Relaxed structures: RhSbS

A uniaxial stress strained RhSbS along [100]. Positive strain is tensile. The atoms and the rest of the lattice relaxed, so that the only stress is the imposed one.

RhSbS (Pmn21), -1.5% uniaxial strain along [100], relaxed in r2SCAN (VASP):
{"group": "Pmn2_1", "cell": {"a": 3.759, "b": 5.019, "c": 6.087}, "sites": [["Rh", "2a", 0, 0.268, 0.9957], ["S", "2a", 0, 0.444, 0.6244], ["Sb", "2a", 0, 0.0447, 0.3738]]}

RhSbS (Pmn21), -1.5% uniaxial strain along [100], relaxed in PBEsol (VASP):
{"group": "Pmn2_1", "cell": {"a": 3.739, "b": 4.956, "c": 6.031}, "sites": [["Rh", "2a", 0, 0.2745, 0.9953], ["S", "2a", 0, 0.4482, 0.6261], ["Sb", "2a", 0, 0.0426, 0.3726]]}

RhSbS (Pmn21), -0.75% uniaxial strain along [100], relaxed in r2SCAN (VASP):
{"group": "Pmn2_1", "cell": {"a": 3.788, "b": 5.0, "c": 6.081}, "sites": [["Rh", "2a", 0, 0.2681, 0.9957], ["S", "2a", 0, 0.4453, 0.6241], ["Sb", "2a", 0, 0.0436, 0.374]]}

RhSbS (Pmn21), -0.75% uniaxial strain along [100], relaxed in PBEsol (VASP):
{"group": "Pmn2_1", "cell": {"a": 3.768, "b": 4.936, "c": 6.025}, "sites": [["Rh", "2a", 0, 0.2746, 0.9953], ["S", "2a", 0, 0.4494, 0.6258], ["Sb", "2a", 0, 0.0414, 0.3728]]}

RhSbS (Pmn21), +0.75% uniaxial strain along [100], relaxed in r2SCAN (VASP):
{"group": "Pmn2_1", "cell": {"a": 3.845, "b": 4.963, "c": 6.071}, "sites": [["Rh", "2a", 0, 0.2683, 0.9957], ["S", "2a", 0, 0.4476, 0.6237], ["Sb", "2a", 0, 0.0415, 0.3745]]}

RhSbS (Pmn21), +0.75% uniaxial strain along [100], relaxed in PBEsol (VASP):
{"group": "Pmn2_1", "cell": {"a": 3.824, "b": 4.897, "c": 6.015}, "sites": [["Rh", "2a", 0, 0.2748, 0.9953], ["S", "2a", 0, 0.4518, 0.6254], ["Sb", "2a", 0, 0.039, 0.3732]]}

RhSbS (Pmn21), +1.5% uniaxial strain along [100], relaxed in r2SCAN (VASP):
{"group": "Pmn2_1", "cell": {"a": 3.873, "b": 4.945, "c": 6.066}, "sites": [["Rh", "2a", 0, 0.2684, 0.9957], ["S", "2a", 0, 0.4487, 0.6235], ["Sb", "2a", 0, 0.0405, 0.3747]]}

RhSbS (Pmn21), +1.5% uniaxial strain along [100], relaxed in PBEsol (VASP):
{"group": "Pmn2_1", "cell": {"a": 3.853, "b": 4.878, "c": 6.01}, "sites": [["Rh", "2a", 0, 0.2749, 0.9953], ["S", "2a", 0, 0.453, 0.6252], ["Sb", "2a", 0, 0.0379, 0.3734]]}

RhSbS (Pmn21), +1.5% uniaxial strain along [100], other dimensions held, relaxed in r2SCAN (VASP):
{"group": "Pmn2_1", "cell": {"a": 3.873, "b": 4.982, "c": 6.076}, "sites": [["Rh", "2a", 0, 0.2675, 0.9958], ["S", "2a", 0, 0.448, 0.6232], ["Sb", "2a", 0, 0.0408, 0.3749]]}

RhSbS (Pmn21), +1.5% uniaxial strain along [100], other dimensions held, relaxed in PBEsol (VASP):
{"group": "Pmn2_1", "cell": {"a": 3.853, "b": 4.916, "c": 6.02}, "sites": [["Rh", "2a", 0, 0.2741, 0.9953], ["S", "2a", 0, 0.4523, 0.6249], ["Sb", "2a", 0, 0.0382, 0.3736]]}
